Crystal record: TaNbCS2 (C2/m)

This crystal was modelled from Nb2CSe2 (C2/m) by replacing 50% of the Nb by Ta in an ordered pattern, then replacing Se by S.

How was it computed?
The geometry is from r2SCAN+D3(BJ) (500 eV cutoff) under symmetry constraints. Values from the hybrid HSE06+D3(BJ) and rVV10 follow a separate relaxation.

Computing times, on virtual CPUs of a shared AMD EPYC server
Method | k-points | One run
r2SCAN+D3(BJ) | 10×6×10 | 1.9 min on 1 CPU
rVV10 | 10×6×10 | 90 s on 1 CPU
r2SCAN | 10×6×10 | 1.9 min on 2 CPUs
HISS | 10×6×10 | 70 s on 12 CPUs
HSE06+D3(BJ) | 10×6×10 | 58 s on 12 CPUs
One run is the wall time to compute the 10-atom cell from scratch, at fixed geometry with those k-points, plus any analysis of its bands, orbitals and charges, which differs between methods.

The formation energy's elemental references include diamond-cubic C and the S8 molecule. HSE06+D3(BJ): In tests on layered crystals, this functional made a layer's own lattice about 1% too small, and put the layers about 3% too close. HSE06+D3(BJ) tends to make a metal's bands too wide and its moments too large, so a GGA is often nearer to measurement. The density of states is a broadened average over interpolated bands, and can be 20% or more from the value at the Fermi level itself.

Where are the atoms?
The crystal is monoclinic (C2/m). Its primitive cell in POSCAR format:
TaNbCS2
1.0
-2.8248 1.6367 0.2393
2.8275 4.9154 -0.243
0.2237 -1.633 -8.5797
C S Ta Nb
2 4 2 2
Direct
0 0 0
0.5 0.5 0
0.3364 0.1141 0.6729
0.8363 0.6102 0.6725
0.6636 0.8859 0.3271
0.1637 0.3898 0.3275
0.0696 0.6902 0.1392
0.9304 0.3098 0.8608
0.5693 0.1889 0.1386
0.4307 0.8111 0.8614

What does the calculation predict?
Property | r2SCAN+D3(BJ) | HSE06+D3(BJ) | rVV10
Formation energy (eV/atom) | −1.124 | −1.127 | −0.986
Volume per atom (Å³) | 15.85 | 14.91 | 16.37
Bulk modulus (GPa) | n/a | n/a | 74
Density of states at E_F (states/eV per atom) | 0.27 | 0.22 | 0.29
Shear modulus (GPa) | n/a | n/a | 44
Highest phonon at Γ (cm⁻¹) | 616 | n/a | 586

It has no band gap in r2SCAN+D3(BJ), and the states at the Fermi level are mainly S p, Nb d and Ta d. It has none in HISS or HSE06+D3(BJ) either.

What is known of its stability?
At 0 K, r2SCAN+D3(BJ) finds no imaginary vibration at the zone centre.